Relaxed structures: CdGeAs2

In CdGeAs2, one Ge atom in 8 was replaced by Cu or Au. All runs used one cell of 32 atoms, in which the atoms and the lattice relaxed.

CdGeAs2 (I-42d), relaxed in r2SCAN+D3(BJ):
{"group": "I-42d", "cell": {"a": 5.958, "c": 11.201}, "sites": [["As", "8d", 0.2213, 0.75, 0.625], ["Cd", "4a", 0, 0, 0], ["Ge", "4b", 0, 0, 0.5]]}

Cu substituting for Ge in CdGeAs2 (I-42d), 1 in 8, relaxed in r2SCAN:
{"group": "I-4", "cell": {"a": 8.407, "c": 22.653}, "sites": [["As", "8g", 0.0132, 0.2345, 0.9361], ["As", "8g", 0.0138, 0.2387, 0.4385], ["As", "8g", 0.0141, 0.7385, 0.1885], ["As", "8g", 0.0149, 0.7253, 0.6888], ["Cd", "4e", 0, 0, 0.2551], ["Cd", "4f", 0, 0.5, 0.5025], ["Cd", "8g", 0.2465, 0.7529, 0.3736], ["Cu", "2d", 0, 0.5, 0.75], ["Ge", "2a", 0, 0, 0], ["Ge", "2b", 0, 0, 0.5], ["Ge", "2c", 0, 0.5, 0.25], ["Ge", "8g", 0.2466, 0.7515, 0.6259]]}

Cu substituting for Ge in CdGeAs2 (I-42d), 1 in 8, relaxed in PBEsol:
{"group": "I-4", "cell": {"a": 8.355, "c": 22.622}, "sites": [["As", "8g", 0.0109, 0.2361, 0.9359], ["As", "8g", 0.0119, 0.7249, 0.6893], ["As", "8g", 0.0129, 0.7407, 0.1887], ["As", "8g", 0.0133, 0.2404, 0.4384], ["Cd", "4e", 0, 0, 0.2557], ["Cd", "4f", 0, 0.5, 0.5026], ["Cd", "8g", 0.2452, 0.7522, 0.3736], ["Cu", "2d", 0, 0.5, 0.75], ["Ge", "2a", 0, 0, 0], ["Ge", "2b", 0, 0, 0.5], ["Ge", "2c", 0, 0.5, 0.25], ["Ge", "8g", 0.2457, 0.7509, 0.6263]]}

Cu substituting for Ge in CdGeAs2 (I-42d), 1 in 8, relaxed in r2SCAN+D3(BJ):
{"group": "I-4", "cell": {"a": 8.363, "c": 22.513}, "sites": [["As", "8g", 0.013, 0.2344, 0.936], ["As", "8g", 0.0139, 0.7388, 0.1885], ["As", "8g", 0.014, 0.239, 0.4385], ["As", "8g", 0.0145, 0.7253, 0.6888], ["Cd", "4e", 0, 0, 0.2552], ["Cd", "4f", 0, 0.5, 0.5027], ["Cd", "8g", 0.2462, 0.7528, 0.3737], ["Cu", "2d", 0, 0.5, 0.75], ["Ge", "2a", 0, 0, 0], ["Ge", "2b", 0, 0, 0.5], ["Ge", "2c", 0, 0.5, 0.25], ["Ge", "8g", 0.2467, 0.7515, 0.626]]}

Au substituting for Ge in CdGeAs2 (I-42d), 1 in 8, relaxed in r2SCAN:
{"group": "I-4", "cell": {"a": 8.442, "c": 22.778}, "sites": [["As", "8g", 0.0123, 0.2402, 0.44], ["As", "8g", 0.0134, 0.7376, 0.6852], ["As", "8g", 0.0152, 0.2331, 0.936], ["As", "8g", 0.0153, 0.7371, 0.1882], ["Au", "2d", 0, 0.5, 0.75], ["Cd", "4e", 0, 0, 0.2529], ["Cd", "4f", 0, 0.5, 0.5044], ["Cd", "8g", 0.247, 0.7475, 0.3753], ["Ge", "2a", 0, 0, 0], ["Ge", "2b", 0, 0, 0.5], ["Ge", "2c", 0, 0.5, 0.25], ["Ge", "8g", 0.2449, 0.249, 0.3754]]}

Au substituting for Ge in CdGeAs2 (I-42d), 1 in 8, relaxed in PBEsol:
{"group": "I-4", "cell": {"a": 8.392, "c": 22.764}, "sites": [["As", "8g", 0.0101, 0.7373, 0.6855], ["As", "8g", 0.0118, 0.242, 0.44], ["As", "8g", 0.0129, 0.2346, 0.9358], ["As", "8g", 0.0142, 0.7392, 0.1884], ["Au", "2d", 0, 0.5, 0.75], ["Cd", "4e", 0, 0, 0.2533], ["Cd", "4f", 0, 0.5, 0.5046], ["Cd", "8g", 0.2457, 0.7462, 0.3754], ["Ge", "2a", 0, 0, 0], ["Ge", "2b", 0, 0, 0.5], ["Ge", "2c", 0, 0.5, 0.25], ["Ge", "8g", 0.2456, 0.248, 0.3751]]}

Au substituting for Ge in CdGeAs2 (I-42d), 1 in 8, relaxed in r2SCAN+D3(BJ):
{"group": "I-4", "cell": {"a": 8.398, "c": 22.641}, "sites": [["As", "8g", 0.0123, 0.2406, 0.4401], ["As", "8g", 0.0132, 0.7379, 0.6851], ["As", "8g", 0.0151, 0.7373, 0.1882], ["As", "8g", 0.0151, 0.2329, 0.9359], ["Au", "2d", 0, 0.5, 0.75], ["Cd", "4e", 0, 0, 0.2528], ["Cd", "4f", 0, 0.5, 0.5048], ["Cd", "8g", 0.2467, 0.7474, 0.3754], ["Ge", "2a", 0, 0, 0], ["Ge", "2b", 0, 0, 0.5], ["Ge", "2c", 0, 0.5, 0.25], ["Ge", "8g", 0.2447, 0.2492, 0.3754]]}
